YInSe3 (P21/m)

The starting structure is a calculated one from the Alexandria database (agm003144875).

How was it computed?
We optimised the atoms and lattice with plane-wave HSE06 in VASP, keeping the symmetry. We then ran the hybrid HSE12 (VASP) on the result. For comparison we relaxed it with r2SCAN (VASP) and the machine-learned potential SevenNet-0.

Computing times, on virtual CPUs of a shared Intel Xeon server
Method | k-points | One run
HSE06 (VASP) | 2×3×2 | 8.8 min on 8 CPUs
r2SCAN (VASP) | 4×6×3 | 2.7 min on 4 CPUs
HSE12 (VASP) | 2×3×1 | 3 min on 4 CPUs
G0W0@PBE (VASP) | 3×5×2 | 15 min on 16 CPUs
SevenNet-0 | n/a | under 1 s on 1 CPU
One run is the wall time to compute the 10-atom cell from scratch, at fixed geometry with those k-points, plus any analysis of its bands, orbitals and charges, which differs between methods. Semilocal runs correct the energies, forces and stresses of HSE06 (VASP) for a coarse k-mesh, and a single run's time leaves them out.

HSE12 is a refit of the screened hybrid HSE06, with more exact exchange. The HSE06 k-mesh is coarse, which can put its gap about 0.1 eV off.

Where are the atoms?
data_YInSe3
_symmetry_space_group_name_H-M 'P21/m'
_symmetry_Int_Tables_number 11
_cell_length_a 7.367
_cell_length_b 4.17
_cell_length_c 10.758
_cell_angle_alpha 90
_cell_angle_beta 108.86
_cell_angle_gamma 90
loop_
_atom_site_label
_atom_site_fract_x
_atom_site_fract_y
_atom_site_fract_z
Se1 0.0034 0.75 0.6593
Se2 0.4796 0.25 0.6358
Se3 0.7337 0.75 0.0126
Y1 0.2141 0.75 0.4857
In1 0.4529 0.75 0.1187

Y has 6 Se at 2.78 to 2.96 Å; In has 4 Se at 2.52 to 2.67 Å.

What does the calculation predict?
Band gap (eV): HSE06 gives 2.28, r2SCAN gives 1.75, HSE12 gives 2.61
Formation energy (eV/atom): HSE06 gives −1.393, r2SCAN gives −1.421, SevenNet-0 gives −1.202
Volume per atom (Å³): HSE06 gives 31.28, r2SCAN gives 30.99, SevenNet-0 gives 32.18
Bulk modulus (GPa): SevenNet-0 gives 18
Harmonic-mean electron mass (m_e): r2SCAN gives 0.269
Harmonic-mean hole mass (m_e): r2SCAN gives 0.52
Shear modulus (GPa): SevenNet-0 gives 8

In HSE06 the gap is direct; the valence edge is mainly Se p; the conduction edge is mainly In s, Se p and Se s.

What is known of its stability?
At 0 K, PBEsol in the program GPAW finds no imaginary vibration at the zone centre, though SevenNet-0 finds a vibration that is very soft or unstable.